Relaxed structures: Ru2IrCo2

The amount of Au in Ru2IrCo2 was varied, by putting it in place of one Co atom (next to 6 Co and 6 Ru) in cells of 35, 20 and 10 atoms. In each cell the atoms and the lattice relaxed.

Ru2IrCo2 (R3m), spin-polarized, relaxed in r2SCAN (doubtful):
{"group": "R3m", "cell": {"a": 2.654, "c": 31.816}, "sites": [["Co", "3a", 0, 0, 0.0004], ["Co", "3a", 0, 0, 0.7989], ["Ir", "3a", 0, 0, 0.1992], ["Ru", "3a", 0, 0, 0.4], ["Ru", "3a", 0, 0, 0.6014]]}

Au substituting for Co (next to 6 Co and 6 Ru) in Ru2IrCo2 (R3m), 7.14% Au, spin-polarized, relaxed in PBEsol:
{"group": "R3", "cell": {"a": 6.956, "c": 31.587}, "sites": [["Au", "3a", 0, 0, 0.9988], ["Co", "3a", 0, 0, 0.2017], ["Co", "9b", 0.0377, 0.2233, 0.666], ["Co", "9b", 0.0474, 0.2381, 0.868], ["Co", "9b", 0.1455, 0.7178, 0.2015], ["Co", "9b", 0.1474, 0.704, 0.9992], ["Ir", "3a", 0, 0, 0.8015], ["Ir", "9b", 0.0484, 0.2384, 0.4685], ["Ir", "9b", 0.1426, 0.7141, 0.8018], ["Ru", "3a", 0, 0, 0.3977], ["Ru", "3a", 0, 0, 0.6001], ["Ru", "9b", 0.0451, 0.2377, 0.2671], ["Ru", "9b", 0.0491, 0.2441, 0.067], ["Ru", "9b", 0.1378, 0.7152, 0.5969], ["Ru", "9b", 0.1416, 0.7123, 0.3975]]}

Au substituting for Co (next to 6 Co and 6 Ru) in Ru2IrCo2 (R3m), 7.14% Au, spin-polarized, relaxed in r2SCAN (doubtful):
{"group": "R3", "cell": {"a": 7.032, "c": 32.065}, "sites": [["Au", "3a", 0, 0, 0.0009], ["Co", "3a", 0, 0, 0.7986], ["Co", "9b", 0.0399, 0.8126, 0.667], ["Co", "9b", 0.0526, 0.8133, 0.4657], ["Co", "9b", 0.144, 0.4295, 0.7992], ["Co", "9b", 0.1461, 0.4392, 0.0004], ["Ir", "3a", 0, 0, 0.199], ["Ir", "9b", 0.0475, 0.8095, 0.8658], ["Ir", "9b", 0.1428, 0.4279, 0.1988], ["Ru", "3a", 0, 0, 0.4007], ["Ru", "3a", 0, 0, 0.6007], ["Ru", "9b", 0.0467, 0.8087, 0.268], ["Ru", "9b", 0.0487, 0.804, 0.0692], ["Ru", "9b", 0.1382, 0.4224, 0.5993], ["Ru", "9b", 0.1416, 0.4291, 0.4]]}

Au substituting for Co (next to 6 Co and 6 Ru) in Ru2IrCo2 (R3m), 12.5% Au, spin-polarized, relaxed in PBEsol:
{"group": "R3m", "cell": {"a": 5.274, "c": 31.758}, "sites": [["Au", "3a", 0, 0, 0.0012], ["Co", "3a", 0, 0, 0.7995], ["Co", "9b", 0.0019, 0.5009, 0.0007], ["Co", "9b", 0.1674, 0.3347, 0.1317], ["Ir", "3a", 0, 0, 0.1978], ["Ir", "9b", 0.0006, 0.5003, 0.1982], ["Ru", "3a", 0, 0, 0.3992], ["Ru", "3a", 0, 0, 0.6026], ["Ru", "9b", 0.0107, 0.5053, 0.4031], ["Ru", "9b", 0.171, 0.342, 0.9329]]}

Au substituting for Co (next to 6 Co and 6 Ru) in Ru2IrCo2 (R3m), 12.5% Au, spin-polarized, relaxed in r2SCAN (doubtful):
{"group": "R3m", "cell": {"a": 5.329, "c": 32.161}, "sites": [["Au", "3a", 0, 0, 0.0008], ["Co", "3a", 0, 0, 0.7999], ["Co", "9b", 0.1678, 0.3356, 0.3337], ["Co", "9b", 0.1697, 0.3393, 0.1321], ["Ir", "3a", 0, 0, 0.1984], ["Ir", "9b", 0.0001, 0.5001, 0.199], ["Ru", "3a", 0, 0, 0.3996], ["Ru", "3a", 0, 0, 0.6014], ["Ru", "9b", 0.0086, 0.5043, 0.4026], ["Ru", "9b", 0.1712, 0.3425, 0.9326]]}

Au substituting for Co (next to 6 Co and 6 Ru) in Ru2IrCo2 (R3m), 25% Au, spin-polarized, relaxed in PBEsol:
10
Lattice="-1.3287 -2.3014 0 2.6574 0 0 -1.3287 -0.7671 21.3985" pbc="T T T"
Au -1.329 -2.301 0.03
Ru 1.329 -0.767 2.456
Co 0 -1.534 4.405
Ir -1.329 -2.301 6.504
Ru 1.329 -0.767 8.697
Co 0 -1.534 10.727
Ru -1.329 -2.301 12.772
Co 1.329 -0.767 14.793
Ir 0 -1.534 16.89
Ru -1.329 -2.301 19.02

Au substituting for Co (next to 6 Co and 6 Ru) in Ru2IrCo2 (R3m), 25% Au, spin-polarized, relaxed in r2SCAN (doubtful):
10
Lattice="-1.3424 -2.3251 0 2.6848 0 0 -1.3424 -0.775 21.6962" pbc="T T T"
Au -1.342 -2.325 0.025
Ru 1.342 -0.775 2.476
Co 0 -1.55 4.465
Ir -1.342 -2.325 6.599
Ru 1.342 -0.775 8.775
Co 0 -1.55 10.848
Ru -1.342 -2.325 12.95
Co 1.342 -0.775 15.038
Ir 0 -1.55 17.168
Ru -1.342 -2.325 19.289
